Relaxed structures: Sc5Pd4Au

One point defect at a time was put into Sc5Pd4Au: Sc vacancy (site 2 of 3); Pd vacancy (site 1 of 2). The perfect cell has 40 atoms. Its lattice was held, and the atoms relaxed.

Sc5Pd4Au (P4/mmm), relaxed in PBEsol:
{"group": "P4/mmm", "cell": {"a": 3.258, "c": 16.706}, "sites": [["Au", "1d", 0.5, 0.5, 0.5], ["Pd", "2h", 0.5, 0.5, 0.0985], ["Pd", "2h", 0.5, 0.5, 0.2962], ["Sc", "1a", 0, 0, 0], ["Sc", "2g", 0, 0, 0.197], ["Sc", "2g", 0, 0, 0.3944]]}

A neutral Sc vacancy (site 2 of 3) in Sc5Pd4Au (P4/mmm), 40-atom cell, relaxed in r2SCAN:
{"group": "I4mm", "cell": {"a": 6.574, "c": 33.677}, "sites": [["Au", "8c", 0.2428, 0.2428, 0.2492], ["Pd", "8c", 0.2395, 0.2395, 0.6487], ["Pd", "8c", 0.2425, 0.2425, 0.5488], ["Pd", "8c", 0.2447, 0.2447, 0.9514], ["Pd", "8c", 0.249, 0.249, 0.8519], ["Sc", "2a", 0, 0, 0.0058], ["Sc", "2a", 0, 0, 0.1903], ["Sc", "2a", 0, 0, 0.303], ["Sc", "2a", 0, 0, 0.4024], ["Sc", "2a", 0, 0, 0.5004], ["Sc", "2a", 0, 0, 0.5982], ["Sc", "2a", 0, 0, 0.6977], ["Sc", "2a", 0, 0, 0.8011], ["Sc", "2a", 0, 0, 0.9019], ["Sc", "4b", 0, 0.5, 0.0001], ["Sc", "4b", 0, 0.5, 0.0987], ["Sc", "4b", 0, 0.5, 0.1974], ["Sc", "4b", 0, 0.5, 0.3023], ["Sc", "4b", 0, 0.5, 0.4016]]}

A neutral Sc vacancy (site 2 of 3) in Sc5Pd4Au (P4/mmm), 40-atom cell, relaxed in PBEsol:
{"group": "I4mm", "cell": {"a": 6.517, "c": 33.412}, "sites": [["Au", "8c", 0.2422, 0.2422, 0.249], ["Pd", "8c", 0.2398, 0.2398, 0.6484], ["Pd", "8c", 0.2436, 0.2436, 0.5491], ["Pd", "8c", 0.245, 0.245, 0.9516], ["Pd", "8c", 0.2487, 0.2487, 0.852], ["Sc", "2a", 0, 0, 0.0056], ["Sc", "2a", 0, 0, 0.19], ["Sc", "2a", 0, 0, 0.3032], ["Sc", "2a", 0, 0, 0.4025], ["Sc", "2a", 0, 0, 0.5005], ["Sc", "2a", 0, 0, 0.5982], ["Sc", "2a", 0, 0, 0.6977], ["Sc", "2a", 0, 0, 0.8011], ["Sc", "2a", 0, 0, 0.9019], ["Sc", "4b", 0, 0.5, 0.0003], ["Sc", "4b", 0, 0.5, 0.0987], ["Sc", "4b", 0, 0.5, 0.1972], ["Sc", "4b", 0, 0.5, 0.3023], ["Sc", "4b", 0, 0.5, 0.4017]]}

A neutral Pd vacancy (site 1 of 2) in Sc5Pd4Au (P4/mmm), 40-atom cell, relaxed in r2SCAN:
{"group": "I4mm", "cell": {"a": 6.574, "c": 33.677}, "sites": [["Au", "2a", 0, 0, 0.0051], ["Au", "2a", 0, 0, 0.4946], ["Au", "4b", 0, 0.5, 0.4999], ["Pd", "2a", 0, 0, 0.1016], ["Pd", "2a", 0, 0, 0.1995], ["Pd", "2a", 0, 0, 0.4002], ["Pd", "2a", 0, 0, 0.6054], ["Pd", "2a", 0, 0, 0.7045], ["Pd", "2a", 0, 0, 0.7986], ["Pd", "2a", 0, 0, 0.8915], ["Pd", "4b", 0, 0.5, 0.1018], ["Pd", "4b", 0, 0.5, 0.2005], ["Pd", "4b", 0, 0.5, 0.2992], ["Pd", "4b", 0, 0.5, 0.3984], ["Sc", "8c", 0.2458, 0.2458, 0.947], ["Sc", "8c", 0.2461, 0.2461, 0.5528], ["Sc", "8c", 0.2462, 0.2462, 0.3476], ["Sc", "8c", 0.2475, 0.2475, 0.2507], ["Sc", "8c", 0.25, 0.25, 0.6519]]}

A neutral Pd vacancy (site 1 of 2) in Sc5Pd4Au (P4/mmm), 40-atom cell, relaxed in PBEsol:
{"group": "I4mm", "cell": {"a": 6.517, "c": 33.412}, "sites": [["Au", "2a", 0, 0, 0.005], ["Au", "2a", 0, 0, 0.4948], ["Au", "4b", 0, 0.5, 0.4998], ["Pd", "2a", 0, 0, 0.1015], ["Pd", "2a", 0, 0, 0.1991], ["Pd", "2a", 0, 0, 0.4007], ["Pd", "2a", 0, 0, 0.605], ["Pd", "2a", 0, 0, 0.7046], ["Pd", "2a", 0, 0, 0.7987], ["Pd", "2a", 0, 0, 0.8915], ["Pd", "4b", 0, 0.5, 0.102], ["Pd", "4b", 0, 0.5, 0.2009], ["Pd", "4b", 0, 0.5, 0.2992], ["Pd", "4b", 0, 0.5, 0.3981], ["Sc", "8c", 0.2455, 0.2455, 0.9468], ["Sc", "8c", 0.2458, 0.2458, 0.3476], ["Sc", "8c", 0.2461, 0.2461, 0.5529], ["Sc", "8c", 0.247, 0.247, 0.2507], ["Sc", "8c", 0.2498, 0.2498, 0.652]]}
